Crystal record: Pb2Cd2S3Se (Pmm2)

The starting structure is that of CdS (F-43m), with 1/2 of the Cd replaced by Pb and 1/4 of the S replaced by Se in one ordered arrangement.

Method
Structure relaxed by HSE06 in the program VASP. Relaxed separately: r2SCAN (VASP) and the machine-learned potential MACE-MPA-0.

Computing times, on virtual CPUs of a shared AMD EPYC server
Method | k-points | One run
HSE06 (VASP) | 3×2×2 | not given
r2SCAN (VASP) | 6×3×4 | not given
SCAN (VASP) | 6×3×4 | not given
TASK (GPAW) | 6×3×4 | 4.3 min on 4 CPUs
CAM-B3LYP (VASP) | 3×2×2 | not given
HSE06+BSE (VASP) | 7×3×5 | not given
MACE-MPA-0 | n/a | under 1 s on 1 CPU
One run is the wall time to compute the 8-atom cell from scratch, at fixed geometry with those k-points, plus any analysis of its bands, orbitals and charges, which differs between methods. Semilocal runs correct the energies, forces and stresses of HSE06 (VASP) for a coarse k-mesh, and a single run's time leaves them out. The time of a method with +BSE in its name includes its semilocal bands and screening, but not the run whose gap it borrows.

A machine-learned potential finds that this structure, once disturbed, distorts and gains at least 54 meV per atom. Spin-orbit coupling is left out of the properties listed below, though the crystal holds Pb. The formation energy's elemental references include the S8 molecule. Optical values are for the mean permittivity over polarisations, from direct transitions, broadened by 0.1 eV or more, and lack excitons, local fields and phonons. They have a k-mesh of their own (10×6×8), which can leave them a few per cent off. For HSE06 they come from its own bands, often on a coarser mesh. The onset of absorption is not the band gap. In tests on known crystals, it was typically 23% too low in PBEsol and 8% too low in r2SCAN, but 9% too high with the hybrid HSE06. In tests on transparent crystals, the index at 589 nm was typically 11% too high in PBEsol and 6% too high in r2SCAN, and 3 or 4% off with the hybrid HSE06. The HSE06 k-mesh is coarse, which can put its gap about 0.1 eV off.

Structure
The crystal is orthorhombic (Pmm2). Its primitive cell in POSCAR format:
Pb2Cd2S3Se
1.0
4.3601 0 0
0 8.9431 0
0 0 6.4224
S Se Cd Pb
3 1 2 2
Direct
0 0.7573 0.2821
0 0.2427 0.2821
0.5 0 0.7146
0.5 0.5 0.7139
0.5 0.7591 0.4956
0.5 0.2409 0.4956
0 0 0.9974
0 0.5 0.0188

Stability
At 0 K, PBEsol in the program VASP finds no imaginary vibration at the zone centre, though MACE-MPA-0 finds it unstable against strain.

Properties
Property | HSE06 | r2SCAN | MACE-MPA-0
Band gap (eV) | 1.73 | 1.32 | n/a
Formation energy (eV/atom) | −0.509 | −0.569 | −0.470
Volume per atom (Å³) | 31.30 | 31.18 | 31.99
Onset of strong absorption (10 per μm), in eV | 2.81 | 2.42 | n/a
Reflectance at 589 nm (%) | 22.0 | 26.3 | n/a

CAM-B3LYP typically makes a semiconductor's gap 2.5 eV too wide. The hybrid CAM-B3LYP in the program VASP disagrees on the band gap, giving 4.28 eV. TASK in the program GPAW disagrees on the band gap, giving 2.18 eV.